Relaxed structures: AlAs

In AlAs, one Al atom in 18 was replaced by Zr, Hf or Ta. All runs used one cell of 36 atoms, in which the atoms and the lattice relaxed.

AlAs (P63/mmc), relaxed in HSE12:
{"group": "P6_3/mmc", "cell": {"a": 3.745, "c": 5.894}, "sites": [["Al", "2a", 0, 0, 0], ["As", "2d", "1/3", "2/3", 0.75]]}

Zr substituting for Al in AlAs (P63/mmc), 1 in 18, relaxed in r2SCAN:
{"group": "R-3m", "cell": {"a": 11.29, "c": 17.948}, "sites": [["Al", "3b", 0, 0, 0.5], ["Al", "6c", 0, 0, 0.1707], ["Al", "6c", 0, 0, 0.3343], ["Al", "18f", 0, 0.3333, 0], ["Al", "18g", 0, 0.3308, 0.5], ["As", "18h", 0.1062, 0.5531, 0.5801], ["As", "18h", 0.1107, 0.5553, 0.9166], ["As", "18h", 0.1108, 0.5554, 0.2509], ["Zr", "3a", 0, 0, 0]]}

Zr substituting for Al in AlAs (P63/mmc), 1 in 18, relaxed in PBEsol:
{"group": "R-3m", "cell": {"a": 11.241, "c": 17.97}, "sites": [["Al", "3b", 0, 0, 0.5], ["Al", "6c", 0, 0, 0.1692], ["Al", "6c", 0, 0, 0.3334], ["Al", "18f", 0, 0.3329, 0], ["Al", "18g", 0, 0.3305, 0.5], ["As", "18h", 0.1064, 0.5532, 0.5802], ["As", "18h", 0.1109, 0.5554, 0.9164], ["As", "18h", 0.111, 0.5555, 0.2512], ["Zr", "3a", 0, 0, 0]]}

Zr substituting for Al in AlAs (P63/mmc), 1 in 18, relaxed in HSE06:
{"group": "R-3m", "cell": {"a": 11.258, "c": 17.961}, "sites": [["Al", "3b", 0, 0, 0.5], ["Al", "6c", 0, 0, 0.1702], ["Al", "6c", 0, 0, 0.3341], ["Al", "18f", 0, 0.3333, 0], ["Al", "18g", 0, 0.3304, 0.5], ["As", "18h", 0.1063, 0.5531, 0.5801], ["As", "18h", 0.1108, 0.5554, 0.9165], ["As", "18h", 0.1109, 0.5555, 0.2511], ["Zr", "3a", 0, 0, 0]]}

Hf substituting for Al in AlAs (P63/mmc), 1 in 18, relaxed in r2SCAN:
{"group": "R-3m", "cell": {"a": 11.286, "c": 17.919}, "sites": [["Al", "3b", 0, 0, 0.5], ["Al", "6c", 0, 0, 0.1705], ["Al", "6c", 0, 0, 0.3342], ["Al", "18f", 0, 0.3337, 0], ["Al", "18g", 0, 0.331, 0.5], ["As", "18h", 0.1071, 0.5535, 0.5808], ["As", "18h", 0.1107, 0.5554, 0.9164], ["As", "18h", 0.1109, 0.5555, 0.251], ["Hf", "3a", 0, 0, 0]]}

Hf substituting for Al in AlAs (P63/mmc), 1 in 18, relaxed in PBEsol:
{"group": "R-3m", "cell": {"a": 11.239, "c": 17.944}, "sites": [["Al", "3b", 0, 0, 0.5], ["Al", "6c", 0, 0, 0.1692], ["Al", "6c", 0, 0, 0.3336], ["Al", "18f", 0, 0.3334, 0], ["Al", "18g", 0, 0.3308, 0.5], ["As", "18h", 0.1072, 0.5536, 0.5808], ["As", "18h", 0.1109, 0.5555, 0.9162], ["As", "18h", 0.1109, 0.5555, 0.2511], ["Hf", "3a", 0, 0, 0]]}

Hf substituting for Al in AlAs (P63/mmc), 1 in 18, relaxed in HSE06:
{"group": "R-3m", "cell": {"a": 11.257, "c": 17.94}, "sites": [["Al", "3b", 0, 0, 0.5], ["Al", "6c", 0, 0, 0.1702], ["Al", "6c", 0, 0, 0.3341], ["Al", "18f", 0, 0.3337, 0], ["Al", "18g", 0, 0.3306, 0.5], ["As", "18h", 0.1067, 0.5534, 0.5806], ["As", "18h", 0.1107, 0.5554, 0.9163], ["As", "18h", 0.111, 0.5555, 0.2511], ["Hf", "3a", 0, 0, 0]]}

Ta substituting for Al in AlAs (P63/mmc), 1 in 18, relaxed in r2SCAN:
{"group": "R-3m", "cell": {"a": 11.272, "c": 17.848}, "sites": [["Al", "3b", 0, 0, 0.5], ["Al", "6c", 0, 0, 0.1681], ["Al", "6c", 0, 0, 0.3337], ["Al", "18f", 0, 0.3354, 0], ["Al", "18g", 0, 0.3314, 0.5], ["As", "18h", 0.109, 0.5545, 0.5837], ["As", "18h", 0.1107, 0.2215, 0.2484], ["As", "18h", 0.111, 0.5555, 0.2511], ["Ta", "3a", 0, 0, 0]]}

Ta substituting for Al in AlAs (P63/mmc), 1 in 18, relaxed in PBEsol:
{"group": "R-3m", "cell": {"a": 11.248, "c": 17.816}, "sites": [["Al", "3b", 0, 0, 0.5], ["Al", "6c", 0, 0, 0.1666], ["Al", "6c", 0, 0, 0.3332], ["Al", "18f", 0, 0.3357, 0], ["Al", "18g", 0, 0.332, 0.5], ["As", "18h", 0.109, 0.5545, 0.5841], ["As", "18h", 0.1105, 0.2211, 0.2481], ["As", "18h", 0.111, 0.5555, 0.2511], ["Ta", "3a", 0, 0, 0]]}

Ta substituting for Al in AlAs (P63/mmc), 1 in 18, relaxed in HSE12:
{"group": "R-3m", "cell": {"a": 11.214, "c": 17.865}, "sites": [["Al", "3b", 0, 0, 0.5], ["Al", "6c", 0, 0, 0.1687], ["Al", "6c", 0, 0, 0.3338], ["Al", "18f", 0, 0.3353, 0], ["Al", "18g", 0, 0.3306, 0.5], ["As", "18h", 0.1091, 0.5546, 0.5835], ["As", "18h", 0.1109, 0.2218, 0.2481], ["As", "18h", 0.1111, 0.2222, 0.5848], ["Ta", "3a", 0, 0, 0]]}

Ta substituting for Al in AlAs (P63/mmc), 1 in 18, relaxed in HSE06:
{"group": "R-3m", "cell": {"a": 11.234, "c": 17.896}, "sites": [["Al", "3b", 0, 0, 0.5], ["Al", "6c", 0, 0, 0.1683], ["Al", "6c", 0, 0, 0.3337], ["Al", "18f", 0, 0.3354, 0], ["Al", "18g", 0, 0.3309, 0.5], ["As", "18h", 0.1091, 0.5546, 0.5836], ["As", "18h", 0.1108, 0.2216, 0.2481], ["As", "18h", 0.1111, 0.5555, 0.2514], ["Ta", "3a", 0, 0, 0]]}
